Crystal record: TiMoAlC (P-6m2)

TiMoAlC was modelled from TiNbAlC (P-6m2; itself made from Ti2AlC by substitution) by replacing Nb by Mo.

GPAW relaxed the cell in PBEsol, with GPAW's PBE PAW data sets, plane waves to 550 eV, Gaussian smearing of 0.1 eV. A copy was also relaxed with the machine-learned potential PET-OMAD-S.

Computing times, on virtual CPUs of a shared server
Method | k-points | One run
PBEsol (GPAW) | 14×14×3 | 3.2 min on 4 CPUs
LAK (VASP) | 14×14×3 | not given
PET-OMAD-S | n/a | under 1 s on 1 CPU
One run is the wall time to compute the 8-atom cell from scratch, at fixed geometry with those k-points, plus any analysis of its bands, orbitals and charges, which differs between methods.

The density of states is a broadened average over interpolated bands, and can be 20% or more from the value at the Fermi level itself. The formation energy's elemental references include diamond-cubic C.

Method | Formation energy (eV/atom) | Volume per atom (Å³) | Bulk modulus (GPa) | Density of states at E_F (states/eV per atom)
PBEsol | −0.550 | 13.22 | n/a | 0.51
PET-OMAD-S | −0.554 | 13.17 | 158 | n/a

It has no band gap in PBEsol, and the states at the Fermi level are mainly Mo d and Ti d.

At 0 K, PET-OMAD-S finds no imaginary vibration in a supercell of 32 atoms.

The crystal is hexagonal (P-6m2). Its primitive cell in POSCAR format:
TiMoAlC
1.0
3.0084 0 0
-1.5042 2.6053 0
0 0 13.498
C Al Ti Mo
2 2 2 2
Direct
0 0 0.751
0 0 0.249
0.3333 0.6667 0.5
0.6667 0.3333 0
0.6667 0.3333 0.3333
0.6667 0.3333 0.6667
0.3333 0.6667 0.839
0.3333 0.6667 0.161